Relaxed structures: LaRuGe

In LaRuGe, every Ru atom was replaced by Ni, Rh or Ir. Each began in the structure of LaRuGe, and the atoms and the lattice relaxed within its symmetry.

LaRuGe (P4/nmm), relaxed in BLYP (Quantum ESPRESSO):
{"group": "P4/nmm", "origin": 2, "cell": {"a": 4.43, "c": 7.211}, "sites": [["Ge", "2c", 0.25, 0.25, 0.1823], ["La", "2c", 0.25, 0.25, 0.6945], ["Ru", "2a", 0.25, 0.75, 0]]}

LaRuGe (P4/nmm), relaxed in vdW-DF3-opt1 (Quantum ESPRESSO):
{"group": "P4/nmm", "origin": 2, "cell": {"a": 4.301, "c": 6.98}, "sites": [["Ge", "2c", 0.25, 0.25, 0.1856], ["La", "2c", 0.25, 0.25, 0.6871], ["Ru", "2a", 0.25, 0.75, 0]]}

LaNiGe (P4/nmm), relaxed in PBEsol (our DFT code):
{"group": "P4/nmm", "origin": 2, "cell": {"a": 4.217, "c": 6.792}, "sites": [["Ge", "2c", 0.25, 0.25, 0.1799], ["La", "2c", 0.25, 0.25, 0.6894], ["Ni", "2a", 0.25, 0.75, 0]]}

LaNiGe (P4/nmm), relaxed in vdW-DF3-opt1 (Quantum ESPRESSO):
{"group": "P4/nmm", "origin": 2, "cell": {"a": 4.235, "c": 6.763}, "sites": [["Ge", "2c", 0.25, 0.25, 0.182], ["La", "2c", 0.25, 0.25, 0.6888], ["Ni", "2a", 0.25, 0.75, 0]]}

LaNiGe (P4/nmm), relaxed in r2SCAN+rVV10 (our DFT code):
{"group": "P4/nmm", "origin": 2, "cell": {"a": 4.254, "c": 6.827}, "sites": [["Ge", "2c", 0.25, 0.25, 0.1798], ["La", "2c", 0.25, 0.25, 0.6933], ["Ni", "2a", 0.25, 0.75, 0]]}

LaNiGe (P4/nmm), relaxed in HSE06 (our DFT code):
{"group": "P4/nmm", "origin": 2, "cell": {"a": 4.279, "c": 6.869}, "sites": [["Ge", "2c", 0.25, 0.25, 0.1761], ["La", "2c", 0.25, 0.25, 0.6959], ["Ni", "2a", 0.25, 0.75, 0]]}

LaRhGe (P4/nmm), relaxed in PBEsol (our DFT code):
{"group": "P4/nmm", "origin": 2, "cell": {"a": 4.174, "c": 7.283}, "sites": [["Ge", "2c", 0.25, 0.25, 0.1943], ["La", "2c", 0.25, 0.25, 0.6811], ["Rh", "2a", 0.25, 0.75, 0]]}

LaRhGe (P4/nmm), relaxed in BLYP (Quantum ESPRESSO):
{"group": "P4/nmm", "origin": 2, "cell": {"a": 4.349, "c": 7.435}, "sites": [["Ge", "2c", 0.25, 0.25, 0.1955], ["La", "2c", 0.25, 0.25, 0.6902], ["Rh", "2a", 0.25, 0.75, 0]]}

LaRhGe (P4/nmm), relaxed in vdW-DF3-opt1 (Quantum ESPRESSO):
{"group": "P4/nmm", "origin": 2, "cell": {"a": 4.198, "c": 7.241}, "sites": [["Ge", "2c", 0.25, 0.25, 0.1971], ["La", "2c", 0.25, 0.25, 0.6806], ["Rh", "2a", 0.25, 0.75, 0]]}

LaRhGe (P4/nmm), relaxed in r2SCAN+rVV10 (our DFT code):
{"group": "P4/nmm", "origin": 2, "cell": {"a": 4.213, "c": 7.316}, "sites": [["Ge", "2c", 0.25, 0.25, 0.1933], ["La", "2c", 0.25, 0.25, 0.6853], ["Rh", "2a", 0.25, 0.75, 0]]}

LaRhGe (P4/nmm), relaxed in HSE06 (our DFT code):
{"group": "P4/nmm", "origin": 2, "cell": {"a": 4.166, "c": 7.729}, "sites": [["Ge", "2c", 0.25, 0.25, 0.1828], ["La", "2c", 0.25, 0.25, 0.6933], ["Rh", "2a", 0.25, 0.75, 0]]}

LaIrGe (P4/nmm), relaxed in PBEsol (our DFT code):
{"group": "P4/nmm", "origin": 2, "cell": {"a": 4.167, "c": 7.354}, "sites": [["Ge", "2c", 0.25, 0.25, 0.1967], ["Ir", "2a", 0.25, 0.75, 0], ["La", "2c", 0.25, 0.25, 0.682]]}

LaIrGe (P4/nmm), relaxed in vdW-DF3-opt1 (Quantum ESPRESSO):
{"group": "P4/nmm", "origin": 2, "cell": {"a": 4.188, "c": 7.319}, "sites": [["Ge", "2c", 0.25, 0.25, 0.1991], ["Ir", "2a", 0.25, 0.75, 0], ["La", "2c", 0.25, 0.25, 0.6807]]}

LaIrGe (P4/nmm), relaxed in r2SCAN+rVV10 (our DFT code):
{"group": "P4/nmm", "origin": 2, "cell": {"a": 4.191, "c": 7.429}, "sites": [["Ge", "2c", 0.25, 0.25, 0.1937], ["Ir", "2a", 0.25, 0.75, 0], ["La", "2c", 0.25, 0.25, 0.6853]]}

LaIrGe (P4/nmm), relaxed in HSE06 (our DFT code):
{"group": "P4/nmm", "origin": 2, "cell": {"a": 4.172, "c": 7.725}, "sites": [["Ge", "2c", 0.25, 0.25, 0.1848], ["Ir", "2a", 0.25, 0.75, 0], ["La", "2c", 0.25, 0.25, 0.6937]]}

LaNiGe (P4/nmm), held on the lattice of LaRuGe, relaxed in r2SCAN (our DFT code):
{"group": "P4/nmm", "origin": 2, "cell": {"a": 4.338, "c": 7.079}, "sites": [["Ge", "2c", 0.25, 0.25, 0.175], ["La", "2c", 0.25, 0.25, 0.7066], ["Ni", "2a", 0.25, 0.75, 0]]}

LaNiGe (P4/nmm), held on the lattice of LaRuGe, relaxed in PBEsol (our DFT code):
{"group": "P4/nmm", "origin": 2, "cell": {"a": 4.288, "c": 6.985}, "sites": [["Ge", "2c", 0.25, 0.25, 0.1758], ["La", "2c", 0.25, 0.25, 0.7009], ["Ni", "2a", 0.25, 0.75, 0]]}

LaNiGe (P4/nmm), held on the lattice of LaRuGe, relaxed in vdW-DF3-opt1 (Quantum ESPRESSO):
{"group": "P4/nmm", "origin": 2, "cell": {"a": 4.301, "c": 6.98}, "sites": [["Ge", "2c", 0.25, 0.25, 0.1781], ["La", "2c", 0.25, 0.25, 0.7002], ["Ni", "2a", 0.25, 0.75, 0]]}

LaNiGe (P4/nmm), held on the lattice of LaRuGe, relaxed in r2SCAN+rVV10 (our DFT code):
{"group": "P4/nmm", "origin": 2, "cell": {"a": 4.322, "c": 7.016}, "sites": [["Ge", "2c", 0.25, 0.25, 0.1762], ["La", "2c", 0.25, 0.25, 0.7034], ["Ni", "2a", 0.25, 0.75, 0]]}

LaNiGe (P4/nmm), held on the lattice of LaRuGe, relaxed in HSE06 (our DFT code):
{"group": "P4/nmm", "origin": 2, "cell": {"a": 4.322, "c": 7.103}, "sites": [["Ge", "2c", 0.25, 0.25, 0.1707], ["La", "2c", 0.25, 0.25, 0.7053], ["Ni", "2a", 0.25, 0.75, 0]]}
